Computed properties of Li6LaYP4 (P2/m)

This crystal was built from Li6LaYBi4 (P2/m; itself made from Li3YBi2 by substitution) by replacing Bi by P.

VASP relaxed the cell in PBE, with PBE PAW potentials (Li_sv, P, Y_sv, La), a 520 eV cutoff, Gaussian smearing of 0.02 eV. A copy was also relaxed with the machine-learned potential SevenNet-0+D3(BJ).

Computing times, on virtual CPUs of a shared server
Method | k-points | One run
PBE (VASP) | 3×5×3 | 2.6 min on 1 CPU
SevenNet-0+D3(BJ) | n/a | under 1 s on 1 CPU
One run is the wall time to compute the 12-atom cell from scratch, at fixed geometry with those k-points, plus any analysis of its bands, orbitals and charges, which differs between methods.

The formation energy's elemental references include orthorhombic P.

The crystal is monoclinic (P2/m). Its primitive cell in fractional coordinates:
a, b, c = 6.742, 4.172, 7.221 Å; α, β, γ = 90°, 90.05°, 90°
Li 0.3604 0 0.3352
Li 0.6453 0.5 0.1693
Li 0.5 0 0
Li 0.3547 0.5 0.8307
Li 0.6396 0 0.6648
Li 0.5 0.5 0.5
Y 0 0.5 0.5
La 0 0 0
P 0.748 0 0.3392
P 0.2627 0.5 0.1724
P 0.7373 0.5 0.8276
P 0.252 0 0.6608

Band gap (eV): PBE gives 0.41
Formation energy (eV/atom): PBE gives −1.030, SevenNet-0+D3(BJ) gives −1.074
Volume per atom (Å³): PBE gives 16.93, SevenNet-0+D3(BJ) gives 16.11
Bulk modulus (GPa): SevenNet-0+D3(BJ) gives 66
Harmonic-mean hole mass (m_e): PBE gives 0.43

In PBE the gap is indirect; the valence edge is mainly P p; the conduction edge is mainly Y d and La d.

At 0 K, SevenNet-0+D3(BJ) finds no imaginary vibration in a supercell of 48 atoms.